Relaxed structures: La2NiCuSi4

In La2NiCuSi4, one Si atom in 16 (site 4 of 4) was replaced by Al, As or Pb. All runs used one cell of 32 atoms, in which the atoms and the lattice relaxed.

La2NiCuSi4 (C2), relaxed in r2SCAN:
{"group": "C2", "cell": {"a": 4.25, "b": 16.778, "c": 4.112, "beta": 90.06}, "sites": [["Cu", "2a", 0, 0.5696, 0], ["La", "2a", 0, 0.7871, 0], ["La", "2b", 0, 0.0008, 0.5], ["Ni", "2b", 0, 0.2082, 0.5], ["Si", "2a", 0, 0.1443, 0], ["Si", "2a", 0, 0.4277, 0], ["Si", "2b", 0, 0.3491, 0.5], ["Si", "2b", 0, 0.6448, 0.5]]}

La2NiCuSi4 (C2), relaxed in PBEsol:
{"group": "C2", "cell": {"a": 4.191, "b": 16.608, "c": 4.09, "beta": 90.06}, "sites": [["Cu", "2a", 0, 0.5695, 0], ["La", "2a", 0, 0.787, 0], ["La", "2b", 0, 0.0002, 0.5], ["Ni", "2b", 0, 0.2087, 0.5], ["Si", "2a", 0, 0.1442, 0], ["Si", "2a", 0, 0.428, 0], ["Si", "2b", 0, 0.3491, 0.5], ["Si", "2b", 0, 0.645, 0.5]]}

Al substituting for Si (site 4 of 4) in La2NiCuSi4 (C2), 1 in 16, relaxed in r2SCAN:
32
Lattice="-0.0009 8.4948 0 -8.2293 -4.2465 0 4.1146 2.1232 8.4278" pbc="T T T"
La -0.004 -0.001 0.007
La -4.111 4.249 0.007
Cu -6.172 -2.152 1.142
Cu -6.173 2.153 1.142
Cu -2.058 2.124 1.184
Cu -2.058 6.371 1.184
Si -4.14 -2.088 2.442
Si -2.046 -0.002 2.423
Si -4.143 2.089 2.44
Si 0.028 2.159 2.44
Si -6.173 4.248 2.417
Si -2.07 4.249 2.423
Si 0.025 6.336 2.442
Al -6.172 0.001 2.452
Ni -4.124 4.248 3.5
Ni 0.008 8.495 3.5
Ni -4.045 0 3.563
Ni -0.07 4.248 3.563
La -2.058 2.124 4.833
La -2.058 6.371 4.833
La 2.057 2.105 4.857
La 2.057 6.39 4.857
Si -4.117 -0.001 5.893
Si -0.008 -0.001 5.885
Si -4.107 4.249 5.885
Si 0.002 4.249 5.893
Si -2.058 0.004 7.211
Si -2.058 4.244 7.211
Si 2.057 4.247 7.215
Si 2.056 8.495 7.213
La 0.028 2.123 8.409
La 4.086 6.372 8.409

Al substituting for Si (site 4 of 4) in La2NiCuSi4 (C2), 1 in 16, relaxed in PBEsol:
32
Lattice="-0.0006 8.3812 0 -8.1855 -4.19 0 4.0928 2.095 8.3409" pbc="T T T"
Cu -6.138 -2.128 1.129
Cu -6.14 2.129 1.129
Cu -2.047 2.095 1.169
Cu -2.047 6.286 1.167
Si -4.115 -2.068 2.421
Al -6.139 0 2.422
Si -2.028 -0.002 2.394
Si -4.118 2.069 2.419
Si 0.025 2.122 2.419
Si -6.14 4.191 2.392
Si -2.065 4.193 2.394
Si 0.022 6.259 2.421
Ni -4.022 0 3.528
Ni -4.103 4.191 3.477
Ni -0.071 4.191 3.528
Ni 0.009 8.381 3.477
La -2.047 2.095 4.782
La 2.046 2.076 4.807
La -2.047 6.286 4.784
La 2.046 6.304 4.807
Si -4.096 -0.001 5.831
Si -0.007 -0.001 5.824
Si -4.086 4.192 5.824
Si 0.003 4.192 5.831
Si -2.047 0.009 7.139
Si -2.046 4.182 7.139
Si 2.046 4.19 7.145
Si 2.046 8.381 7.142
La 0.027 2.094 8.317
La 4.089 2.094 8.337
La 0.003 6.287 8.337
La 4.065 6.287 8.317

As substituting for Si (site 4 of 4) in La2NiCuSi4 (C2), 1 in 16, relaxed in r2SCAN:
32
Lattice="-0.0019 8.5701 0 -8.2371 -4.2832 0 4.1186 2.1416 8.367" pbc="T T T"
La -4.122 0.002 0.025
La 0.002 4.284 0.025
Cu -2.06 2.143 1.149
Cu -2.061 6.428 1.149
Cu -6.178 -2.217 1.174
Cu -6.179 2.22 1.174
As -6.179 0.001 2.39
Si -2.02 -0.002 2.403
Si -0.038 2.083 2.431
Si -4.082 2.203 2.431
Si -6.179 4.286 2.438
Si -2.1 4.288 2.403
Si -4.079 6.37 2.43
Si -0.042 6.486 2.43
Ni -4.067 0 3.464
Ni -4.122 4.287 3.512
Ni -0.053 4.285 3.464
Ni 0 8.569 3.512
La -2.06 2.143 4.817
La 2.059 2.148 4.795
La -2.061 6.428 4.82
La 2.058 6.421 4.795
Si -4.114 0.004 5.838
Si -0.006 4.282 5.838
Si 0.006 0.004 5.852
Si -4.126 4.282 5.852
Si 2.059 4.285 7.145
Si -2.058 0.007 7.163
Si -2.062 4.279 7.163
Si 2.058 8.57 7.154
La -4.12 -2.141 8.361
La 0 6.427 8.361

As substituting for Si (site 4 of 4) in La2NiCuSi4 (C2), 1 in 16, relaxed in PBEsol:
32
Lattice="-0.0021 8.4362 0 -8.1934 -4.216 0 4.0967 2.108 8.291" pbc="T T T"
La -4.101 0.002 0.011
La 0.003 4.217 0.011
Cu -2.049 2.11 1.139
Cu -2.05 6.328 1.138
Cu -6.145 -2.173 1.155
Cu -6.146 2.176 1.155
As -6.146 0.002 2.367
Si -2.02 -0.001 2.381
Si -0.032 2.064 2.411
Si -4.066 2.155 2.411
Si -6.147 4.22 2.415
Si -2.078 4.221 2.381
Si -4.064 6.284 2.411
Si -0.036 6.371 2.411
Ni -4.055 0.001 3.447
Ni -0.044 4.218 3.447
Ni -0.001 -0.001 3.485
Ni -4.097 4.22 3.485
La -2.049 2.11 4.768
La 2.049 2.114 4.754
La -2.05 6.328 4.772
La 2.046 6.322 4.754
Si -4.093 0.004 5.787
Si 0.005 0.003 5.799
Si -4.103 4.216 5.799
Si -0.005 4.215 5.787
Si -2.048 0.005 7.098
Si -2.05 4.214 7.098
Si 2.048 4.218 7.085
Si 2.046 8.436 7.092
La -4.098 -2.107 8.281
La -0.001 6.326 8.281

Pb substituting for Si (site 4 of 4) in La2NiCuSi4 (C2), 1 in 16, relaxed in r2SCAN:
32
Lattice="-0.0037 8.5747 0 -8.3023 -4.2837 0 4.1512 2.1418 8.4477" pbc="T T T"
Cu -6.228 -2.312 1.117
Cu -6.228 2.318 1.117
Cu -2.077 2.145 1.152
Cu -2.079 6.432 1.164
Pb -6.228 0.003 2.416
Si -1.987 0.006 2.425
Si -2.167 4.283 2.425
Si -0.047 2.082 2.455
Si -4.107 2.208 2.455
Si -6.23 4.29 2.471
Si -4.115 6.369 2.456
Si -0.042 6.495 2.456
Ni -3.955 0.003 3.569
Ni -4.18 4.287 3.553
Ni -0.199 4.286 3.569
Ni 0.022 8.577 3.553
La -2.077 2.145 4.873
La 2.075 2.114 4.885
La -2.079 6.432 4.866
La 2.074 6.459 4.885
Si -4.14 0 5.899
Si -0.003 0 5.911
Si -4.151 4.289 5.911
Si -0.014 4.289 5.899
Si -2.076 0.011 7.224
Si -2.078 4.278 7.224
Si 2.074 4.286 7.206
Si 2.072 8.574 7.228
La 0.043 2.144 8.425
La 4.137 2.142 8.43
La 0.011 6.43 8.43
La 4.106 6.429 8.425

Pb substituting for Si (site 4 of 4) in La2NiCuSi4 (C2), 1 in 16, relaxed in PBEsol:
32
Lattice="-0.0039 8.4495 0 -8.2569 -4.221 0 4.1284 2.1105 8.3671" pbc="T T T"
Cu -6.194 -2.276 1.104
Cu -2.066 2.113 1.138
Cu -6.194 2.282 1.104
Cu -2.068 6.338 1.149
Pb -6.194 0.003 2.389
Si -1.985 0.004 2.395
Si -0.046 2.063 2.435
Si -4.085 2.163 2.435
Si -2.147 4.222 2.395
Si -4.092 6.289 2.437
Si -0.043 6.388 2.437
Si -6.196 4.228 2.454
Ni -3.941 0.003 3.542
Ni -4.152 4.225 3.526
Ni -0.19 4.224 3.542
Ni 0.016 8.451 3.526
La -2.066 2.113 4.823
La 2.063 2.083 4.838
La -2.068 6.338 4.818
La 2.062 6.365 4.838
Si -4.122 0 5.846
Si -0.009 4.226 5.846
Si -0.004 0 5.855
Si -4.127 4.227 5.855
Si 2.063 4.224 7.143
Si -2.066 0.013 7.156
Si -2.065 4.214 7.156
Si 2.061 8.449 7.161
La 0.041 2.113 8.334
La 4.115 2.111 8.344
La 0.011 6.337 8.344
La 4.084 6.335 8.334
